Crystal record: SnGe4C (I-4m2)

SnGe4C was built from SnGe4Si (I-4m2; itself made from Ge by substitution) by replacing Si by C.

The geometry is from r2SCAN (VASP, 520 eV cutoff) under symmetry constraints. Values from PBEsol (GPAW) and the machine-learned potential PET-OMAD-S follow a separate relaxation.

Computing times, on virtual CPUs of a shared server
Method | k-points | One run
r2SCAN (VASP) | 9×9×9 | not given
r2SCAN (GPAW) | 9×9×9 | 5.9 min on 8 CPUs
PBEsol (GPAW) | 9×9×9 | 2.3 min on 4 CPUs
LAK (VASP) | 9×9×9 | not given
PET-OMAD-S | n/a | under 1 s on 1 CPU
One run is the wall time to compute the 6-atom cell from scratch, at fixed geometry with those k-points, plus any analysis of its bands, orbitals and charges, which differs between methods.

The density of states is a broadened average over interpolated bands, and can be 20% or more from the value at the Fermi level itself. The formation energy's elemental references include diamond-cubic C.

Formation energy (eV/atom): r2SCAN gives 0.508, PBEsol gives 0.493, PET-OMAD-S gives 0.455
Volume per atom (Å³): r2SCAN gives 20.63, PBEsol gives 20.50, PET-OMAD-S gives 20.31
Bulk modulus (GPa): PET-OMAD-S gives 79
Density of states at E_F (states/eV per atom): r2SCAN gives 0.16, PBEsol gives 0.25

It has no band gap in r2SCAN, and the states at the Fermi level are mainly Ge p and Sn p.

At 0 K, PET-OMAD-S finds no imaginary vibration in a supercell of 24 atoms. In r2SCAN it is unstable against its elements.

The crystal is tetragonal (I-4m2). Its primitive cell in POSCAR format:
SnGe4C
1.0
0 -3.8459 0
-3.8459 0 0
1.923 -1.923 -8.3667
C Ge Sn
1 4 1
Direct
0.5 0.5 0
0.1492 0.8508 0.7017
0.8508 0.1492 0.2983
0.9376 0.5624 0.1247
0.5624 0.9376 0.8753
0.25 0.25 0.5